Relaxed structures: TiTaCN

The amount of P in TiTaCN was varied, by putting it in place of one N atom in cells of 28 and 16 atoms. In each cell the atoms and the lattice relaxed.

P substituting for N in TiTaCN (R3m), 14.3% P, relaxed in r2SCAN (VASP):
{"group": "R3", "cell": {"a": 8.262, "c": 15.408}, "sites": [["C", "3a", 0, 0, 0.8591], ["C", "9b", 0.0522, 0.2373, 0.5246], ["C", "9b", 0.1476, 0.7184, 0.8597], ["N", "9b", 0.0426, 0.2329, 0.024], ["N", "9b", 0.1443, 0.7108, 0.3572], ["P", "3a", 0, 0, 0.351], ["Ta", "3a", 0, 0, 0.1102], ["Ta", "9b", 0.0453, 0.2348, 0.777], ["Ta", "9b", 0.1328, 0.7148, 0.1141], ["Ti", "3a", 0, 0, 0.6029], ["Ti", "9b", 0.0482, 0.2553, 0.266], ["Ti", "9b", 0.1437, 0.712, 0.6029]]}

P substituting for N in TiTaCN (R3m), 14.3% P, relaxed in PBEsol (VASP):
{"group": "R3", "cell": {"a": 8.208, "c": 15.277}, "sites": [["C", "3a", 0, 0, 0.1404], ["C", "9b", 0.0517, 0.8144, 0.8061], ["C", "9b", 0.1488, 0.4294, 0.1421], ["N", "9b", 0.0446, 0.8107, 0.31], ["N", "9b", 0.1428, 0.4331, 0.6431], ["P", "3a", 0, 0, 0.6504], ["Ta", "3a", 0, 0, 0.8901], ["Ta", "9b", 0.0492, 0.8, 0.5531], ["Ta", "9b", 0.1437, 0.4316, 0.89], ["Ti", "3a", 0, 0, 0.3967], ["Ti", "9b", 0.0453, 0.8102, 0.0632], ["Ti", "9b", 0.125, 0.4092, 0.3998]]}

P substituting for N in TiTaCN (R3m), 25% P, relaxed in r2SCAN (VASP):
{"group": "R3m", "cell": {"a": 6.308, "c": 15.559}, "sites": [["C", "3a", 0, 0, 0.5035], ["C", "9b", 0.1671, 0.3342, 0.8342], ["N", "9b", 0.1679, 0.3358, 0.3339], ["P", "3a", 0, 0, 0.9952], ["Ta", "3a", 0, 0, 0.7547], ["Ta", "9b", 0.1766, 0.3533, 0.0899], ["Ti", "3a", 0, 0, 0.2442], ["Ti", "9b", 0.0231, 0.5115, 0.2429]]}

P substituting for N in TiTaCN (R3m), 25% P, relaxed in PBEsol (VASP):
{"group": "R3m", "cell": {"a": 6.266, "c": 15.426}, "sites": [["C", "3a", 0, 0, 0.0028], ["C", "9b", 0.167, 0.334, 0.3349], ["N", "9b", 0.1678, 0.3357, 0.8335], ["P", "3a", 0, 0, 0.4938], ["Ta", "3a", 0, 0, 0.254], ["Ta", "9b", 0.1756, 0.3512, 0.5896], ["Ti", "3a", 0, 0, 0.7453], ["Ti", "9b", 0.0242, 0.5121, 0.7434]]}
